Relaxed structures: TaOTe

In TaOTe, every Ta atom was replaced by V or Nb. Each began in the structure of TaOTe, and the atoms and the lattice relaxed within its symmetry.

VOTe (Pmn21), spin-polarized, relaxed in PBEsol (VASP):
{"group": "Pmn2_1", "cell": {"a": 3.07, "b": 6.666, "c": 5.462}, "sites": [["O", "2a", 0, 0.4074, 0.2707], ["Te", "2a", 0, 0.1722, 0.7567], ["V", "2a", 0, 0.5603, 0.9727]]}

VOTe (Pmn21), held on the lattice of TaOTe, spin-polarized, relaxed in PBEsol (VASP):
{"group": "Pmn2_1", "cell": {"a": 3.547, "b": 5.336, "c": 5.593}, "sites": [["O", "2a", 0, 0.4253, 0.2876], ["Te", "2a", 0, 0.1161, 0.7439], ["V", "2a", 0, 0.5731, 0.9685]]}
